Relaxed structures: Ag2CuAsO4

In Ag2CuAsO4, one Ag atom in 10 (8-fold site) was replaced by K, Au or Hg. All runs used one cell of 40 atoms, in which the atoms and the lattice relaxed.

Ag2CuAsO4 (P1), relaxed in SG4 (VASP):
40
Lattice="-0.9663 -0.6188 8.4574 7.2726 2.2073 4.1234 -2.417 7.144 4.2089" pbc="T T T"
As -0.101 2.621 2.039
O 3.996 1.356 2.616
O 0.62 3.599 3.269
Ag 2.275 2.179 4.144
Cu -0.682 5.12 4.137
O 0.729 0.796 5.247
O 1.12 5.772 5.214
O 3.403 4.029 5.304
O -1.637 4.01 5.363
As 2.131 4.809 6.221
Ag 4.169 2.036 6.441
Ag -0.871 2.017 6.501
Ag -0.48 6.992 6.468
O 6.229 3.544 6.799
O 1.189 3.525 6.858
O 2.461 0.811 7.484
O -2.188 5.767 7.511
O 2.852 5.787 7.451
Cu 6.2 2.352 8.293
Ag 4.508 4.367 8.326
Cu 1.551 7.308 8.319
Cu 1.16 2.332 8.352
Ag -0.533 4.348 8.385
O 2.961 2.984 9.43
O 3.352 7.96 9.397
O 0.595 6.198 9.546
O 0.204 1.222 9.579
As 3.973 2.022 10.437
As 4.364 6.997 10.404
As -0.676 6.978 10.463
Ag 1.361 4.205 10.683
O 3.421 5.713 11.041
O -1.619 5.694 11.1
O 4.694 2.999 11.667
Cu 3.392 4.52 12.535
Ag -3.34 6.516 12.627
Ag 1.7 6.535 12.568
O 5.193 5.172 13.612
O 2.828 8.386 13.729
Ag 3.593 6.392 14.866

Ag2CuAsO4 (P1), relaxed in r2SCAN+D3(BJ) (our DFT code):
40
Lattice="-0.927 -0.6605 8.4463 7.2278 2.2279 4.1371 -2.3591 7.177 4.1659" pbc="T T T"
As -0.087 2.619 2.025
O 4.037 1.344 2.601
O 0.623 3.576 3.235
Cu -0.656 5.158 4.083
Ag 2.258 2.194 4.18
O 1.135 5.755 5.229
O 0.734 0.739 5.281
O -1.591 4.054 5.316
O 3.403 4.087 5.275
As 2.147 4.813 6.203
Ag 4.152 2.096 6.443
Ag -0.441 7.079 6.432
Ag -0.841 2.063 6.484
O 1.277 3.505 6.819
O 6.271 3.538 6.779
O 2.857 5.77 7.413
O 2.456 0.754 7.464
O -2.137 5.737 7.453
Cu 1.177 2.336 8.312
Cu 6.171 2.369 8.271
Cu 1.578 7.352 8.26
Ag -0.502 4.355 8.397
Ag 4.492 4.389 8.357
O 3.369 7.95 9.406
O 0.242 1.232 9.544
O 2.968 2.934 9.458
O 0.643 6.248 9.493
As 3.98 1.991 10.431
As -0.613 6.974 10.42
As 4.381 7.007 10.38
Ag 1.392 4.258 10.661
O -1.483 5.666 11.036
O 3.511 5.699 10.996
O 4.69 2.949 11.641
Cu 3.411 4.531 12.489
Ag -3.262 6.517 12.614
Ag 1.732 6.55 12.574
O 5.202 5.128 13.635
O 2.877 8.443 13.67
Ag 3.626 6.452 14.838

Ag2CuAsO4 (P1), relaxed in HSE06 (our DFT code):
40
Lattice="-0.6904 -0.48 8.9716 7.3087 2.1937 4.6497 -2.3874 7.3658 4.5239" pbc="T T T"
As -0.074 2.667 2.223
O 3.989 1.428 3.076
O 0.7 3.64 3.367
Cu -0.654 5.248 4.461
Ag 2.263 2.334 4.564
O 0.935 0.792 5.724
O -1.598 4.16 5.749
O 3.403 4.099 5.839
O 1.241 5.843 5.78
Ag -0.6 2.243 6.807
As 2.234 4.922 6.782
Ag 4.4 2.182 6.898
Ag -0.295 7.293 6.863
O 1.296 3.743 7.544
O 6.297 3.682 7.635
O -1.993 5.955 7.835
O 2.702 0.844 7.87
O 3.008 5.894 7.926
Cu 1.349 2.452 8.964
Ag -0.43 4.649 9.033
Cu 1.654 7.502 9.02
Cu 6.35 2.391 9.055
Ag 4.571 4.588 9.123
O -1.758 3.108 10.192
O 0.405 1.365 10.252
O 3.243 3.047 10.283
O 0.71 6.415 10.308
O 3.548 8.097 10.339
As 4.236 2.126 11.285
As -0.459 7.237 11.25
As 4.541 7.176 11.341
Ag 1.707 4.497 11.366
O -1.397 6.059 12.012
O 3.604 5.998 12.103
O 5.01 3.099 12.429
Cu 3.657 4.707 13.523
Ag 6.573 1.793 13.627
Ag 1.878 6.904 13.592
O 3.018 8.67 14.866
Ag 4.015 6.752 15.925

Ag2CuAsO4 (P1), relaxed in HISS (our DFT code):
40
Lattice="-0.5966 -0.4547 8.9885 7.2596 2.147 4.7354 -2.3734 7.3723 4.5298" pbc="T T T"
As -0.089 2.652 2.234
O 3.921 1.436 3.187
O 0.697 3.642 3.333
Cu -0.56 5.189 4.483
Ag 2.215 2.379 4.605
O 0.982 0.765 5.749
O -1.59 4.141 5.776
O 1.249 5.8 5.818
O 3.359 4.046 5.913
Ag -0.496 2.289 6.797
As 2.221 4.894 6.832
Ag 4.454 2.193 6.935
Ag -0.23 7.323 6.867
O 1.281 3.774 7.648
O 6.231 3.679 7.785
O -1.943 5.98 7.793
O 2.741 0.85 7.861
O 3.007 5.885 7.931
Cu 1.484 2.397 9.011
Cu 6.434 2.302 9.149
Ag -0.425 4.716 9.065
Cu 1.75 7.432 9.081
Ag 4.525 4.621 9.203
O -1.658 3.103 10.209
O 0.453 1.349 10.304
O 3.292 3.007 10.347
O 0.719 6.384 10.374
O 3.558 8.042 10.416
As -0.419 7.232 11.292
As 4.264 2.102 11.36
Ag 1.814 4.531 11.395
As 4.531 7.136 11.43
O -1.359 6.112 12.108
O 3.591 6.016 12.246
O 5.05 3.092 12.459
Cu 3.794 4.639 13.609
Ag 6.568 1.829 13.731
Ag 1.885 6.959 13.663
O 3.029 8.626 14.971
Ag 4.124 6.773 15.993

K substituting for Ag (8-fold site) in Ag2CuAsO4 (P1), 1 in 10, relaxed in r2SCAN (our DFT code) (doubtful: the result may have an error that comes from the set-up or the analysis):
40
Lattice="-0.7945 -0.5328 8.1861 7.6691 2.3079 4.2003 -2.4026 7.3405 4.1137" pbc="T T T"
As 0.163 2.65 2.089
O 4.402 1.478 2.645
O 0.459 3.522 3.487
Cu -0.851 5.163 4.093
Ag 2.44 2.216 4.211
O 3.464 4.339 4.93
O 1.262 5.993 5.046
O 0.791 0.787 5.14
As 2.279 5.021 5.981
Ag -0.747 2.189 6.246
Ag -0.342 7.277 6.198
Ag 4.478 2.231 6.369
O 7.11 3.431 6.49
O 1.432 3.631 6.47
O 2.587 0.855 7.24
O -2.125 5.908 7.217
O 2.975 5.884 7.26
Ag -0.34 4.63 7.946
Ag 4.938 4.618 7.885
Cu 1.415 2.591 8.009
Cu 6.665 2.506 8.058
Cu 1.707 7.56 8.128
Ag 5.178 9.557 8.408
O -1.594 3.009 9.181
O 3.601 3.193 9.227
O 0.642 6.45 9.24
O 5.777 6.337 9.441
O 3.576 8.065 9.426
O 0.88 1.736 9.573
As -0.573 7.191 10.209
As 4.517 2.265 10.281
As 4.621 7.172 10.434
K 1.807 4.533 10.608
O -1.44 5.905 10.885
O 3.772 6.079 11.386
O 5.216 3.167 11.545
Ag 1.987 7.193 12.43
Cu 4.393 4.53 13.104
O 3.427 8.862 13.547
Ag 4.078 6.756 14.554

K substituting for Ag (8-fold site) in Ag2CuAsO4 (P1), 1 in 10, relaxed in PBEsol (our DFT code) (doubtful: the result may have an error that comes from the set-up or the analysis):
40
Lattice="-0.8159 -0.516 8.1367 7.6811 2.277 4.1589 -2.4181 7.2296 4.1014" pbc="T T T"
As 0.148 2.616 2.077
O 4.325 1.496 2.654
O 0.513 3.509 3.462
Cu -0.843 5.065 4.087
Ag 2.426 2.166 4.164
O 3.479 4.255 4.909
O 1.311 5.985 4.984
O 0.767 0.814 5.089
As 2.286 4.98 5.951
Ag -0.779 2.103 6.241
Ag -0.363 7.095 6.155
Ag 4.491 2.182 6.272
O 1.378 3.603 6.416
O 7.053 3.38 6.452
O 2.606 0.903 7.19
O -2.136 5.843 7.197
O 2.971 5.83 7.265
Ag 4.95 4.538 7.793
Cu 1.358 2.534 7.928
Ag -0.363 4.549 7.852
Cu 6.65 2.448 8.025
Cu 1.682 7.43 8.096
Ag 5.204 9.425 8.35
O -1.643 3.024 9.133
O 3.621 3.189 9.143
O 0.609 6.317 9.189
O 3.584 7.957 9.312
O 5.804 6.202 9.377
O 0.828 1.654 9.471
As 4.505 2.248 10.23
As -0.596 7.107 10.159
As 4.624 7.066 10.351
K 1.816 4.458 10.525
O -1.509 5.853 10.863
O 3.755 5.982 11.315
O 5.213 3.155 11.511
Ag 2.017 7.145 12.292
Cu 4.371 4.481 13.04
O 3.419 8.691 13.516
Ag 4.027 6.631 14.548

K substituting for Ag (8-fold site) in Ag2CuAsO4 (P1), 1 in 10, relaxed in r2SCAN+D3(BJ) (our DFT code) (doubtful: the result may have an error that comes from the set-up or the analysis):
40
Lattice="-0.8409 -0.5326 8.0845 7.6069 2.3 4.0983 -2.4111 7.3006 4.0729" pbc="T T T"
As 0.146 2.645 2.063
O 4.363 1.445 2.542
O 0.427 3.505 3.468
Ag 2.427 2.201 4.132
Cu -0.844 5.146 4.068
O 3.418 4.318 4.846
O 0.757 0.797 5.046
O 1.207 5.959 4.956
As 2.224 4.989 5.892
Ag -0.377 7.233 6.146
Ag -0.781 2.143 6.21
Ag 4.411 2.218 6.271
O 7.02 3.421 6.331
O 1.387 3.592 6.364
O 2.53 0.845 7.159
O 2.909 5.849 7.176
O -2.167 5.878 7.167
Ag -0.353 4.608 7.825
Ag 4.894 4.614 7.752
Cu 6.588 2.508 7.907
Cu 1.391 2.567 7.914
Cu 1.675 7.514 8.015
Ag 5.125 9.532 8.246
O -1.631 3.013 9.042
O 3.496 3.165 9.027
O 0.595 6.416 9.123
O 3.507 8.036 9.248
O 5.711 6.306 9.299
O 0.832 1.73 9.483
As 4.41 2.253 10.098
As -0.63 7.152 10.078
As 4.536 7.138 10.265
K 1.727 4.491 10.45
O -1.506 5.866 10.733
O 3.676 6.034 11.191
O 5.073 3.165 11.371
Ag 1.925 7.126 12.262
Cu 4.287 4.532 12.895
O 3.342 8.835 13.357
Ag 3.974 6.722 14.355

Au substituting for Ag (8-fold site) in Ag2CuAsO4 (P1), 1 in 10, relaxed in r2SCAN (our DFT code) (doubtful: the result may have an error that comes from the set-up or the analysis):
40
Lattice="-0.927 -0.6474 8.4943 7.3638 2.2312 4.1778 -2.404 7.2061 4.1982" pbc="T T T"
As -0.156 2.638 1.994
O 4.148 1.374 2.62
O 0.554 3.665 3.194
Cu -0.692 5.214 4.102
Ag 2.281 2.199 4.252
O 0.751 0.805 5.345
O 1.177 5.765 5.263
O -1.624 4.127 5.358
O 3.452 4.085 5.367
As 2.184 4.844 6.264
Ag -0.865 2.146 6.494
Ag 4.238 2.081 6.534
Ag -0.395 7.124 6.451
O 1.297 3.563 6.917
O 6.339 3.625 6.895
O 2.902 5.835 7.445
O 2.475 0.779 7.536
O -2.11 5.814 7.501
Cu 1.134 2.315 8.341
Cu 1.604 7.415 8.325
Cu 6.314 2.397 8.353
Ag 4.607 4.502 8.383
Ag 4.959 9.386 8.387
Ag -0.439 4.449 8.558
O 3.188 3.031 9.534
O 0.164 1.218 9.581
O 0.633 6.358 9.562
O 3.447 7.993 9.552
As 4.151 1.992 10.504
As -0.63 7.044 10.497
As 4.5 7.07 10.509
Au 1.508 3.651 10.778
O -1.522 5.741 11.102
O 3.656 5.761 11.15
O 4.869 2.948 11.708
Ag 1.742 6.471 12.485
Cu 3.46 4.488 12.557
O 5.277 5.155 13.685
O 2.94 8.455 13.722
Ag 3.701 6.484 14.888

Au substituting for Ag (8-fold site) in Ag2CuAsO4 (P1), 1 in 10, relaxed in PBEsol (our DFT code) (doubtful: the result may have an error that comes from the set-up or the analysis):
40
Lattice="-0.9602 -0.6283 8.4412 7.3507 2.204 4.1244 -2.4233 7.1138 4.1884" pbc="T T T"
As -0.15 2.625 1.973
O 4.13 1.336 2.588
O 0.59 3.68 3.168
Cu -0.69 5.128 4.109
Ag 2.292 2.146 4.193
O 1.153 5.74 5.2
O 0.743 0.838 5.275
O -1.645 4.045 5.348
O 3.428 4.001 5.325
As 2.151 4.789 6.214
Ag -0.912 2.073 6.435
Ag -0.43 6.998 6.436
Ag 4.227 2.024 6.476
O 6.294 3.609 6.848
O 1.204 3.531 6.859
O 2.875 5.779 7.418
O 2.475 0.821 7.493
O -2.14 5.782 7.489
Cu 1.075 2.26 8.26
Cu 6.287 2.38 8.295
Ag 4.581 4.441 8.269
Cu 1.578 7.295 8.287
Ag 4.937 9.238 8.289
Ag -0.465 4.387 8.478
O 3.408 7.933 9.448
O 0.116 1.164 9.498
O 3.161 3.058 9.47
O 0.605 6.239 9.518
As 4.122 1.988 10.447
As -0.662 6.972 10.442
As 4.452 6.995 10.434
Au 1.478 3.539 10.665
O -1.609 5.703 11.07
O 3.542 5.716 11.08
O 4.828 2.959 11.671
Ag 1.711 6.414 12.423
Cu 3.413 4.439 12.49
O 5.224 5.15 13.558
O 2.909 8.352 13.653
Ag 3.641 6.369 14.801

Au substituting for Ag (8-fold site) in Ag2CuAsO4 (P1), 1 in 10, relaxed in SG4 (VASP) (doubtful: the result may have an error that comes from the set-up or the analysis):
40
Lattice="-0.986 -0.6312 8.4163 7.3611 2.2005 4.0899 -2.4491 7.1288 4.1792" pbc="T T T"
As -0.147 2.634 1.973
O 4.085 1.346 2.564
O 0.58 3.697 3.179
Cu -0.705 5.143 4.097
Ag 2.301 2.154 4.161
O 0.728 0.855 5.235
O 1.144 5.759 5.163
O 3.435 3.998 5.314
O -1.655 4.05 5.343
As 2.142 4.799 6.188
Ag -0.934 2.057 6.445
Ag -0.46 6.979 6.421
Ag 4.219 2.001 6.456
O 1.178 3.539 6.834
O 6.287 3.606 6.803
O 2.866 5.799 7.399
O 2.459 0.82 7.478
O -2.177 5.798 7.491
Ag 4.586 4.438 8.227
Ag 4.927 9.26 8.232
Cu 1.087 2.266 8.256
Cu 6.288 2.37 8.264
Cu 1.565 7.303 8.263
Ag -0.481 4.385 8.441
O 3.115 3.067 9.399
O 3.39 7.954 9.389
O 0.112 1.161 9.489
O 0.578 6.243 9.496
As 4.076 1.986 10.382
As -0.708 6.991 10.403
As 4.436 7.005 10.381
Au 1.446 3.594 10.642
O -1.677 5.718 11.022
O 3.519 5.709 11.015
O 4.794 2.956 11.617
Ag 1.675 6.381 12.322
Cu 3.406 4.43 12.446
O 5.209 5.155 13.479
O 2.845 8.342 13.587
Ag 3.599 6.361 14.729

Au substituting for Ag (8-fold site) in Ag2CuAsO4 (P1), 1 in 10, relaxed in r2SCAN+D3(BJ) (our DFT code) (doubtful: the result may have an error that comes from the set-up or the analysis):
40
Lattice="-0.9729 -0.6534 8.358 7.2841 2.2305 4.0606 -2.4016 7.1762 4.1367" pbc="T T T"
As -0.166 2.603 1.98
O 4.059 1.372 2.527
O 0.486 3.584 3.221
Cu -0.698 5.196 4.025
Ag 2.27 2.239 4.1
Ag -2.387 7.159 4.132
O 0.718 0.808 5.205
O 1.137 5.761 5.159
O -1.615 4.099 5.273
O 3.422 4.092 5.267
As 2.138 4.832 6.155
Ag -0.866 2.106 6.43
Ag 4.142 2.056 6.398
Ag -0.45 7.073 6.357
O 6.249 3.532 6.659
O 1.257 3.539 6.784
O 2.849 5.816 7.343
O 2.392 0.769 7.428
O -2.141 5.755 7.421
Cu 6.217 2.36 8.163
Ag 4.555 4.447 8.228
Cu 1.566 7.398 8.178
Cu 1.153 2.348 8.269
Ag -0.479 4.406 8.428
O 3.053 2.964 9.259
O 3.377 7.973 9.332
O 0.605 6.333 9.411
O 0.158 1.236 9.458
As 4.012 1.978 10.258
As -0.687 7.016 10.311
As 4.414 7.032 10.282
Au 1.387 3.945 10.647
O -1.577 5.696 10.878
O 3.571 5.704 10.879
O 4.727 2.94 11.46
Cu 3.376 4.471 12.314
Ag 1.676 6.457 12.274
O 5.156 5.119 13.405
O 2.838 8.389 13.467
Ag 3.582 6.439 14.635

Hg substituting for Ag (8-fold site) in Ag2CuAsO4 (P1), 1 in 10, spin-polarized, relaxed in r2SCAN (our DFT code):
40
Lattice="-0.8922 -0.554 8.1265 7.5327 2.324 4.0835 -2.4218 7.3885 4.096" pbc="T T T"
As -0.281 2.637 1.915
O 0.322 3.436 3.267
Ag 2.315 2.374 3.924
Cu -0.701 5.287 3.96
O 1.15 5.857 5.137
O 0.835 0.914 5.166
O -1.694 4.24 5.228
O 3.383 4.146 5.279
Ag -0.353 7.42 6.136
Ag 4.329 2.107 6.217
As 2.126 4.931 6.18
Ag -0.732 2.281 6.279
O 6.368 3.59 6.463
O 1.209 3.732 6.951
O -2.052 6.104 7.187
O 2.892 5.974 7.287
O 2.439 0.728 7.442
Cu 6.633 2.553 8.038
Cu 1.654 7.772 7.995
Ag 4.849 4.804 8.107
Ag -0.483 4.683 8.315
Cu 1.774 2.335 8.578
O 3.637 2.879 8.671
O 0.084 1.492 9.006
O 3.622 8.291 9.167
O 0.768 6.752 9.271
As 4.45 2.145 9.991
As -0.583 7.295 10.179
As 4.63 7.408 10.207
Hg 1.657 4.335 10.334
O 3.439 0.88 10.494
O -1.351 5.836 10.569
O 3.702 6.255 11.006
O 4.88 3.252 11.194
Ag -3.251 6.835 12.124
Cu 3.585 4.703 12.204
Ag 1.824 6.802 12.259
O 5.359 5.415 13.198
O 3.436 8.79 13.477
Ag 3.802 6.682 14.498

Hg substituting for Ag (8-fold site) in Ag2CuAsO4 (P1), 1 in 10, spin-polarized, relaxed in PBEsol (our DFT code):
40
Lattice="-0.9921 -0.6423 8.3215 7.2986 2.2737 4.0346 -2.3901 7.2142 4.1354" pbc="T T T"
As -0.212 2.541 2.015
O 4.071 1.469 2.509
O 0.355 3.425 3.357
Ag 2.233 2.27 4.033
Cu -0.652 5.176 4.018
O 1.135 5.828 5.117
O 0.656 0.846 5.175
O -1.647 4.071 5.242
O 3.387 4.086 5.237
As 2.124 4.878 6.147
Ag 4.108 2.042 6.339
Ag -0.423 7.151 6.291
Ag -0.844 2.141 6.412
O 6.182 3.446 6.52
O 1.175 3.64 6.833
O 2.86 5.888 7.323
O 2.36 0.825 7.399
O -2.041 5.83 7.363
Cu 6.251 2.353 8.082
Cu 1.572 7.517 8.134
Ag 4.626 4.499 8.159
Cu 1.226 2.393 8.325
Ag -0.54 4.398 8.459
O 3.18 2.938 9.044
O 0.595 6.431 9.322
O 3.402 8.077 9.255
O 0.136 1.254 9.423
As 4.087 2.032 10.172
As 4.439 7.134 10.238
As -0.706 7.091 10.271
Hg 1.402 4.194 10.542
O -1.557 5.724 10.846
O 3.521 5.906 10.969
O 4.763 3.059 11.374
Cu 3.41 4.521 12.314
Ag 1.679 6.582 12.32
Ag -3.348 6.517 12.422
O 5.123 5.174 13.372
O 2.973 8.418 13.468
Ag 3.576 6.46 14.65

Hg substituting for Ag (8-fold site) in Ag2CuAsO4 (P1), 1 in 10, spin-polarized, relaxed in r2SCAN+D3(BJ) (our DFT code):
40
Lattice="-0.9214 -0.5583 8.0093 7.5171 2.318 3.9943 -2.4241 7.3376 4.038" pbc="T T T"
As -0.286 2.631 1.878
O 0.321 3.409 3.239
Ag 2.33 2.359 3.843
Cu -0.693 5.244 3.906
O 1.143 5.824 5.035
O 0.833 0.915 5.054
O 3.38 4.117 5.199
O -1.694 4.199 5.165
Ag 4.311 2.07 6.129
As 2.107 4.893 6.081
Ag -0.365 7.362 6.061
Ag -0.756 2.228 6.194
O 6.348 3.57 6.302
Ag 4.666 7.189 6.272
O 1.182 3.688 6.824
O -2.082 6.068 7.097
O 2.861 5.93 7.2
O 2.388 0.708 7.357
Cu 6.585 2.556 7.889
Cu 1.656 7.711 7.874
Ag 4.839 4.77 7.954
Ag -0.499 4.645 8.166
Cu 1.74 2.32 8.454
O 3.598 2.872 8.514
O 0.044 1.494 8.843
O 3.606 8.245 8.969
O 0.761 6.696 9.146
As 4.41 2.141 9.835
As -0.613 7.237 10.021
As 4.597 7.363 10.025
Hg 1.616 4.318 10.175
O 3.41 0.857 10.309
O -1.39 5.775 10.383
O 3.648 6.213 10.798
O 4.823 3.241 11.042
Ag -3.25 6.785 11.938
Cu 3.538 4.685 12.019
Ag 1.801 6.778 12.075
O 5.313 5.415 12.972
O 3.407 8.751 13.277

Hg substituting for Ag (8-fold site) in Ag2CuAsO4 (P1), 1 in 10, spin-polarized, relaxed in HSE06 (our DFT code):
40
Lattice="-0.6857 -0.46 8.3537 7.6545 2.2872 4.4268 -2.4423 7.5566 4.2436" pbc="T T T"
As -0.204 2.685 2.039
O 4.207 1.541 2.697
O 0.388 3.52 3.367
Ag 2.369 2.522 4.139
Cu -0.649 5.332 4.139
O 0.999 1 5.39
O 1.288 5.901 5.421
O 3.464 4.154 5.571
Ag -0.276 7.494 6.252
Ag -0.558 2.448 6.359
Ag 4.582 2.174 6.474
As 2.266 4.999 6.471
O 6.513 3.674 7.004
O 1.348 3.851 7.306
O -1.909 6.206 7.347
O 3.051 6.06 7.529
O 2.681 0.914 7.623
Cu 1.654 7.881 8.383
Cu 6.935 2.495 8.512
Ag 4.921 4.938 8.502
Ag -0.343 4.931 8.612
Cu 2.031 2.414 8.885
O 3.884 2.905 9.086
O 0.384 1.556 9.436
O 0.77 6.868 9.71
O 5.933 6.57 9.833
O 3.823 8.391 9.754
As 4.663 2.16 10.415
Hg 1.92 4.509 10.631
As -0.49 7.579 10.614
As 4.831 7.491 10.762
O -1.424 6.328 11.237
O 5.19 3.285 11.546
O 3.893 6.418 11.651
Ag 6.857 1.929 12.729
Cu 3.868 4.765 12.694
Ag 1.964 7.039 12.725
O 5.84 5.505 13.817
O 3.517 8.843 14.02
Ag 4.213 6.814 14.937
